Crystal record: SrSnHf2O6 (R3)

The starting structure is that of SnHfO3 (R-3), with half of the Sn replaced by Sr in one ordered arrangement.

We optimised the atoms and lattice with plane-wave r2SCAN in VASP, keeping the symmetry. We then ran G0W0@HSE06 (VASP) on the result. For comparison we relaxed it with PBEsol (VASP).

Computing times, on virtual CPUs of a shared Intel Xeon server
Method | k-points | One run
r2SCAN (VASP) | 5×5×5 | not given
PBEsol (VASP) | 5×5×5 | not given
v2-sregTM (VASP) | 5×5×5 | not given
SCAN (GPAW) | 5×5×5 | 7.6 min on 8 CPUs
DD-r2SCANH (VASP) | 3×3×3 | not given
HSE06 (VASP) | 3×3×3 | not given
G0W0@HSE06 (VASP) | 2×2×2 | not given
evGW0@r2SCAN (VASP) | 2×2×2 | not given
G0W0+BSE (VASP) | 5×5×5 | not given
One run is the wall time to compute the 10-atom cell from scratch, at fixed geometry with those k-points, plus any analysis of its bands, orbitals and charges, which differs between methods. One run of DD-r2SCANH (VASP) leaves out the run for its permittivity. Semilocal runs correct the energies, forces and stresses of HSE06 (VASP) for a coarse k-mesh, and a single run's time leaves them out. The time of a method with +BSE in its name includes its semilocal bands and screening, but not the run whose gap it borrows.

The G0W0@HSE06 gap is rough, as its basis and k-mesh aren't fully converged.

Property | r2SCAN | G0W0@HSE06 | PBEsol
Band gap (eV) | 3.51 | 4.80 | 2.82
Formation energy (eV/atom) | −3.196 | n/a | −3.007
Volume per atom (Å³) | 15.71 | n/a | 15.23
Mean static permittivity | n/a | n/a | 16.8
Bulk modulus (GPa) | 74 | n/a | 81
Harmonic-mean electron mass (m_e) | n/a | n/a | 1.330

In r2SCAN the gap is direct; the valence edge is mainly O p and Sn s. The self-consistent evGW0@r2SCAN in the program VASP gives a band gap of 4.68 eV. Excitons were added by the Bethe-Salpeter equation (G0W0+BSE, in VASP), on r2SCAN bands moved rigidly to the gap of G0W0@HSE06. The equation's k-mesh and limited bands can put its refractive index 5% off, or 10% near the absorption edge. Too narrow a borrowed gap puts the excitons too low by as much, and an index too high. In G0W0+BSE, the mean refractive index at 589 nm is 2.10.

At 0 K, PBEsol finds no imaginary vibration at the zone centre.

The crystal is trigonal (R3). Its primitive cell in POSCAR format:
SrSnHf2O6
1.0
2.7495 4.7623 0
-2.7495 4.7623 0
0 -3.1748 5.9989
O Sr Sn Hf
6 1 1 2
Direct
0.309 0.5684 0.8237
0.9464 0.309 0.8237
0.4306 0.0574 0.1997
0.5684 0.9464 0.8237
0.0574 0.7118 0.1997
0.7118 0.4306 0.1997
0.8654 0.8654 0.5962
0.1147 0.1147 0.344
0.6611 0.6611 0.9833
0.3354 0.3354 0.0061

Sr has 3 O at 2.45 Å; Hf has 6 O at 2.01 to 2.16 Å; Sn has 3 O at 2.16 Å.